Zr2Ta2CN (P2/m)

Zr2Ta2CN was derived from Zr2Mo2CN (P2/m; itself made from Ta2N by substitution) by replacing Mo by Ta.

The geometry is from PBEsol (420 eV cutoff) under symmetry constraints. Values from the hybrid HSE06 follow a separate relaxation.

Computing times, on virtual CPUs of a shared AMD EPYC server
Method | k-points | One run
PBEsol | 8×12×7 | 62 s on 1 CPU
r2SCAN+D3(BJ) | 8×12×7 | 41 s on 1 CPU
HSE06 | 7×10×6 | 62 s on 4 CPUs
HSEsol | 7×10×6 | 53 s on 4 CPUs
One run is the wall time to compute the 6-atom cell from scratch, at fixed geometry with those k-points, plus any analysis of its bands, orbitals and charges, which differs between methods.

The formation energy's elemental references include diamond-cubic C. The plasma energy is the unscreened one, from the bands' slopes on the Fermi surface, which was sampled on a fine grid of its own, and not on the k-mesh. It is not the plasmon's energy, which is shifted by transitions between bands. Among metals that have been measured, Drude fits to optical data mostly come within 10% of such values for simple and noble metals. They are up to about 40% lower for transition metals and their compounds, and lower still for strongly correlated ones. The mean over directions is a root mean square. Spin-orbit coupling can matter with Ta: in tests on metals with 5d elements, it lowered the plasma energy by 5% typically and 17% at most. The resistivity is only the part that phonons cause in a perfect, ordered crystal, by the Boltzmann equation with harmonic phonons and no thermal expansion. In tests, half of 74 compounds measured 1.1 to 2 times r2SCAN's value, or 1.2 to 2.1 times PBEsol's, in part from their defects. A quarter measured more, carbides often several times as much, and a few about a third less than was computed. Spin-orbit coupling is left out, and can matter with Ta: in tests with Ta, W, Re, Ir and Pt, leaving it out put the resistivity 4 to 36% low. The mean over directions is the inverse of the mean conductivity, and is near a polycrystal's value. HSE06 tends to make a metal's bands too wide and its moments too large, so a GGA is often nearer to measurement.

The crystal is monoclinic (P2/m). Its primitive cell in fractional coordinates:
a, b, c = 5.074, 3.167, 5.481 Å; α, β, γ = 90°, 89.71°, 90°
C 0 0.5 0.5
N 0 0 0
Zr 0.2635 0.5 0.8304
Zr 0.7365 0.5 0.1696
Ta 0.7666 0 0.6678
Ta 0.2334 0 0.3322

Formation energy (eV/atom): PBEsol gives −0.934, HSE06 gives −0.991
Volume per atom (Å³): PBEsol gives 14.68, HSE06 gives 14.90
Resistivity from phonons at 300 K (mean over directions), in μΩ cm: PBEsol gives 46.3
Drude plasma energy (mean over directions), in eV: PBEsol gives 3.38

It has no band gap in PBEsol, and the states at the Fermi level are mainly Ta d and Zr d. It has none in HSE06 or HSEsol either.

At 0 K, PBEsol finds no imaginary vibration in a supercell of 144 atoms.